Relaxed structures: Sr2HfPt4Ge3

In Sr2HfPt4Ge3, one Pt atom in 12 (site 1 of 3) was replaced by Co, Ir or Au. All runs used one cell of 30 atoms, in which the atoms and the lattice relaxed.

Sr2HfPt4Ge3 (C222), relaxed in r2SCAN:
{"group": "C222", "cell": {"a": 6.123, "b": 6.145, "c": 10.789}, "sites": [["Ge", "2b", 0, 0.5, 0], ["Ge", "4k", 0.25, 0.25, 0.6236], ["Hf", "2a", 0, 0, 0], ["Pt", "2c", 0, 0.5, 0.5], ["Pt", "2d", 0, 0, 0.5], ["Pt", "4k", 0.25, 0.25, 0.8572], ["Sr", "4k", 0.25, 0.25, 0.2639]]}

Sr2HfPt4Ge3 (C222), relaxed in PBEsol:
{"group": "C222", "cell": {"a": 5.989, "b": 6.03, "c": 10.974}, "sites": [["Ge", "2b", 0, 0.5, 0], ["Ge", "4k", 0.25, 0.25, 0.6272], ["Hf", "2a", 0, 0, 0], ["Pt", "2c", 0, 0.5, 0.5], ["Pt", "2d", 0, 0, 0.5], ["Pt", "4k", 0.25, 0.25, 0.856], ["Sr", "4k", 0.25, 0.25, 0.2631]]}

Sr2HfPt4Ge3 (C222), relaxed in HSE06:
{"group": "C222", "cell": {"a": 6.197, "b": 6.214, "c": 10.571}, "sites": [["Ge", "2b", 0, 0.5, 0], ["Ge", "4k", 0.25, 0.25, 0.3799], ["Hf", "2a", 0, 0, 0], ["Pt", "2c", 0, 0.5, 0.5], ["Pt", "2d", 0, 0, 0.5], ["Pt", "4k", 0.25, 0.25, 0.1425], ["Sr", "4k", 0.25, 0.25, 0.7367]]}

Sr2HfPt4Ge3 (C222), relaxed in HISS:
{"group": "C222", "cell": {"a": 6.187, "b": 6.206, "c": 10.512}, "sites": [["Ge", "2b", 0, 0.5, 0], ["Ge", "4k", 0.25, 0.25, 0.3808], ["Hf", "2a", 0, 0, 0], ["Pt", "2c", 0, 0.5, 0.5], ["Pt", "2d", 0, 0, 0.5], ["Pt", "4k", 0.25, 0.25, 0.1429], ["Sr", "4k", 0.25, 0.25, 0.7368]]}

Co substituting for Pt (site 1 of 3) in Sr2HfPt4Ge3 (C222), 1 in 12, spin-polarized, relaxed in r2SCAN:
{"group": "C222", "cell": {"a": 6.066, "b": 18.022, "c": 10.993}, "sites": [["Co", "2c", 0, 0.5, 0.5], ["Ge", "2b", 0, 0.5, 0], ["Ge", "4g", 0, 0.1668, 0], ["Ge", "4k", 0.25, 0.25, 0.3757], ["Ge", "8l", 0.2324, 0.4213, 0.6237], ["Hf", "2a", 0, 0, 0], ["Hf", "4g", 0, 0.3332, 0], ["Pt", "2d", 0, 0, 0.5], ["Pt", "4h", 0, 0.1626, 0.5], ["Pt", "4h", 0, 0.3306, 0.5], ["Pt", "4k", 0.25, 0.25, 0.1459], ["Pt", "8l", 0.2492, 0.0839, 0.8552], ["Sr", "4k", 0.25, 0.25, 0.7337], ["Sr", "8l", 0.2451, 0.0835, 0.2643]]}

Co substituting for Pt (site 1 of 3) in Sr2HfPt4Ge3 (C222), 1 in 12, spin-polarized, relaxed in PBEsol:
{"group": "C222", "cell": {"a": 5.983, "b": 17.839, "c": 11.008}, "sites": [["Co", "2c", 0, 0.5, 0.5], ["Ge", "2b", 0, 0.5, 0], ["Ge", "4g", 0, 0.1666, 0], ["Ge", "4k", 0.25, 0.25, 0.3738], ["Ge", "8l", 0.2318, 0.4216, 0.6243], ["Hf", "2a", 0, 0, 0], ["Hf", "4g", 0, 0.3334, 0], ["Pt", "2d", 0, 0, 0.5], ["Pt", "4h", 0, 0.1631, 0.5], ["Pt", "4h", 0, 0.3315, 0.5], ["Pt", "4k", 0.25, 0.25, 0.146], ["Pt", "8l", 0.25, 0.0836, 0.8541], ["Sr", "4k", 0.25, 0.25, 0.7345], ["Sr", "8l", 0.2444, 0.0837, 0.2637]]}

Ir substituting for Pt (site 1 of 3) in Sr2HfPt4Ge3 (C222), 1 in 12, relaxed in r2SCAN:
{"group": "C222", "cell": {"a": 5.997, "b": 18.364, "c": 10.974}, "sites": [["Ge", "2b", 0, 0.5, 0], ["Ge", "4g", 0, 0.1669, 0], ["Ge", "4k", 0.25, 0.25, 0.3761], ["Ge", "8l", 0.2489, 0.4185, 0.6256], ["Hf", "2a", 0, 0, 0], ["Hf", "4g", 0, 0.3326, 0], ["Ir", "2c", 0, 0.5, 0.5], ["Pt", "2d", 0, 0, 0.5], ["Pt", "4h", 0, 0.1687, 0.5], ["Pt", "4h", 0, 0.3376, 0.5], ["Pt", "4k", 0.25, 0.25, 0.1456], ["Pt", "8l", 0.2497, 0.4165, 0.8566], ["Sr", "4k", 0.25, 0.25, 0.7343], ["Sr", "8l", 0.2493, 0.0835, 0.2627]]}

Ir substituting for Pt (site 1 of 3) in Sr2HfPt4Ge3 (C222), 1 in 12, relaxed in PBEsol:
{"group": "C222", "cell": {"a": 5.952, "b": 17.7, "c": 11.178}, "sites": [["Ge", "2b", 0, 0.5, 0], ["Ge", "4g", 0, 0.1666, 0], ["Ge", "4k", 0.25, 0.25, 0.3707], ["Ge", "8l", 0.2445, 0.4179, 0.6289], ["Hf", "2a", 0, 0, 0], ["Hf", "4g", 0, 0.3332, 0], ["Ir", "2c", 0, 0.5, 0.5], ["Pt", "2d", 0, 0, 0.5], ["Pt", "4h", 0, 0.1668, 0.5], ["Pt", "4h", 0, 0.3337, 0.5], ["Pt", "4k", 0.25, 0.25, 0.1455], ["Pt", "8l", 0.2491, 0.4167, 0.8547], ["Sr", "4k", 0.25, 0.25, 0.7367], ["Sr", "8l", 0.2478, 0.0836, 0.2623]]}

Au substituting for Pt (site 1 of 3) in Sr2HfPt4Ge3 (C222), 1 in 12, relaxed in r2SCAN (doubtful: two programs disagree under PBEsol):
{"group": "C222", "cell": {"a": 6.148, "b": 18.354, "c": 10.859}, "sites": [["Au", "2c", 0, 0.5, 0.5], ["Ge", "2b", 0, 0.5, 0], ["Ge", "4g", 0, 0.1665, 0], ["Ge", "4k", 0.25, 0.25, 0.3716], ["Ge", "8l", 0.2469, 0.4133, 0.6254], ["Hf", "2a", 0, 0, 0], ["Hf", "4g", 0, 0.3344, 0], ["Pt", "2d", 0, 0, 0.5], ["Pt", "4h", 0, 0.1631, 0.5], ["Pt", "4h", 0, 0.3245, 0.5], ["Pt", "4k", 0.25, 0.25, 0.1399], ["Pt", "8l", 0.2493, 0.0832, 0.8571], ["Sr", "4k", 0.25, 0.25, 0.739], ["Sr", "8l", 0.2496, 0.0832, 0.2655]]}

Au substituting for Pt (site 1 of 3) in Sr2HfPt4Ge3 (C222), 1 in 12, relaxed in PBEsol (doubtful: two programs disagree under PBEsol):
{"group": "C222", "cell": {"a": 6.047, "b": 18.184, "c": 10.907}, "sites": [["Au", "2c", 0, 0.5, 0.5], ["Ge", "2b", 0, 0.5, 0], ["Ge", "4g", 0, 0.1664, 0], ["Ge", "4k", 0.25, 0.25, 0.3703], ["Ge", "8l", 0.2478, 0.4138, 0.627], ["Hf", "2a", 0, 0, 0], ["Hf", "4g", 0, 0.3343, 0], ["Pt", "2d", 0, 0, 0.5], ["Pt", "4h", 0, 0.1642, 0.5], ["Pt", "4h", 0, 0.3261, 0.5], ["Pt", "4k", 0.25, 0.25, 0.141], ["Pt", "8l", 0.2493, 0.0833, 0.8566], ["Sr", "4k", 0.25, 0.25, 0.7393], ["Sr", "8l", 0.2496, 0.0832, 0.2646]]}

Au substituting for Pt (site 1 of 3) in Sr2HfPt4Ge3 (C222), 1 in 12, relaxed in HSE06:
{"group": "C222", "cell": {"a": 6.166, "b": 18.332, "c": 10.838}, "sites": [["Au", "2c", 0, 0.5, 0.5], ["Ge", "2b", 0, 0.5, 0], ["Ge", "4g", 0, 0.1664, 0], ["Ge", "4k", 0.25, 0.25, 0.371], ["Ge", "8l", 0.2443, 0.4126, 0.6245], ["Hf", "2a", 0, 0, 0], ["Hf", "4g", 0, 0.3347, 0], ["Pt", "2d", 0, 0, 0.5], ["Pt", "4h", 0, 0.162, 0.5], ["Pt", "4h", 0, 0.3224, 0.5], ["Pt", "4k", 0.25, 0.25, 0.1395], ["Pt", "8l", 0.2492, 0.0831, 0.8565], ["Sr", "4k", 0.25, 0.25, 0.7401], ["Sr", "8l", 0.2491, 0.0833, 0.2656]]}

Au substituting for Pt (site 1 of 3) in Sr2HfPt4Ge3 (C222), 1 in 12, relaxed in HISS:
{"group": "C222", "cell": {"a": 6.147, "b": 18.243, "c": 10.828}, "sites": [["Au", "2c", 0, 0.5, 0.5], ["Ge", "2b", 0, 0.5, 0], ["Ge", "4g", 0, 0.1663, 0], ["Ge", "4k", 0.25, 0.25, 0.3701], ["Ge", "8l", 0.2432, 0.4123, 0.6242], ["Hf", "2a", 0, 0, 0], ["Hf", "4g", 0, 0.335, 0], ["Pt", "2d", 0, 0, 0.5], ["Pt", "4h", 0, 0.1615, 0.5], ["Pt", "4h", 0, 0.3212, 0.5], ["Pt", "4k", 0.25, 0.25, 0.1394], ["Pt", "8l", 0.2492, 0.083, 0.8559], ["Sr", "4k", 0.25, 0.25, 0.7405], ["Sr", "8l", 0.2489, 0.0832, 0.2661]]}
